Relaxed structures: MgY2O4

In MgY2O4, every Y atom was replaced by Al, Sc, In or Lu. Each began in the structure of MgY2O4, and the atoms and the lattice relaxed within its symmetry.

MgAl2O4 (I4/mmm), unstable to distortion according to a learned potential, relaxed in r2SCAN (VASP):
{"group": "I4/mmm", "cell": {"a": 3.701, "c": 10.005}, "sites": [["Al", "4e", 0, 0, 0.3648], ["Mg", "2a", 0, 0, 0], ["O", "4c", 0, 0.5, 0], ["O", "4e", 0, 0, 0.1971]]}

MgSc2O4 (I4/mmm), unstable to distortion according to a learned potential, relaxed in r2SCAN (VASP):
{"group": "I4/mmm", "cell": {"a": 3.727, "c": 10.872}, "sites": [["Mg", "2a", 0, 0, 0], ["O", "4c", 0, 0.5, 0], ["O", "4e", 0, 0, 0.1889], ["Sc", "4e", 0, 0, 0.3646]]}

MgLu2O4 (I4/mmm), unstable to distortion according to a learned potential, relaxed in r2SCAN (VASP):
{"group": "I4/mmm", "cell": {"a": 3.73, "c": 11.556}, "sites": [["Lu", "4e", 0, 0, 0.3647], ["Mg", "2a", 0, 0, 0], ["O", "4c", 0, 0.5, 0], ["O", "4e", 0, 0, 0.1817]]}

MgSc2O4 (I4/mmm), held on the lattice of MgY2O4, relaxed in r2SCAN (VASP):
{"group": "I4/mmm", "cell": {"a": 3.762, "c": 11.77}, "sites": [["Mg", "2a", 0, 0, 0], ["O", "4c", 0, 0.5, 0], ["O", "4e", 0, 0, 0.1919], ["Sc", "4e", 0, 0, 0.3615]]}

MgSc2O4 (I4/mmm), held on the lattice of MgY2O4, relaxed in PBEsol (VASP):
{"group": "I4/mmm", "cell": {"a": 3.756, "c": 11.696}, "sites": [["Mg", "2a", 0, 0, 0], ["O", "4c", 0, 0.5, 0], ["O", "4e", 0, 0, 0.1925], ["Sc", "4e", 0, 0, 0.3615]]}
